Relaxed structures: Ni2Al5

Films of Ni2Al5 were cut with (100) or (110) faces. Each has the bulk's composition, and bare surfaces. The in-plane lattice was held at the bulk's, and all atoms relaxed.

The (100) surface of Ni2Al5 (C2/m), 8.9 Å film, relaxed in PBEsol (VASP):
14
Lattice="5.6121 0 0 0 3.8651 0 0 0 20.875" pbc="T T F"
Al 1.725 1.933 6.548
Al 4.467 1.933 7.076
Ni 2.888 0 7.4
Al 0.626 0 8.071
Al 2.734 1.933 9.123
Ni 4.269 0 9.454
Al 0.085 1.933 9.884
Al 2.376 0 10.991
Ni 3.803 1.933 11.421
Al 5.339 0 11.752
Al 1.835 1.933 12.804
Ni 5.185 1.933 13.475
Al 3.606 0 13.799
Al 0.736 0 14.327

The (110) surface of Ni2Al5 (C2/m), 10.6 Å film, relaxed in PBEsol (VASP):
21
Lattice="5.6121 -0.0002 0 -0.8204 4.8492 0 0 0 22.9152" pbc="T T F"
Al 1.102 4.273 6.712
Al 4.104 3.223 6.889
Al 5.413 0.938 7.612
Ni 2.221 1.771 7.628
Ni 2.681 4.417 8.48
Al 0.734 3.012 9.047
Al 3.738 2.324 9.44
Al 1.867 0.654 9.984
Al 4.132 4.802 10.355
Ni 2.178 3.406 11.066
Al 0 2.31 11.458
Ni 3.434 1.213 11.849
Al 0.66 4.666 12.56
Al 3.745 3.966 12.931
Al 1.874 2.295 13.475
Al 4.878 1.607 13.869
Ni 2.931 0.203 14.435
Ni 3.391 2.848 15.287
Al 0.199 3.682 15.304
Al 1.508 1.397 16.026
Al 4.51 0.347 16.203
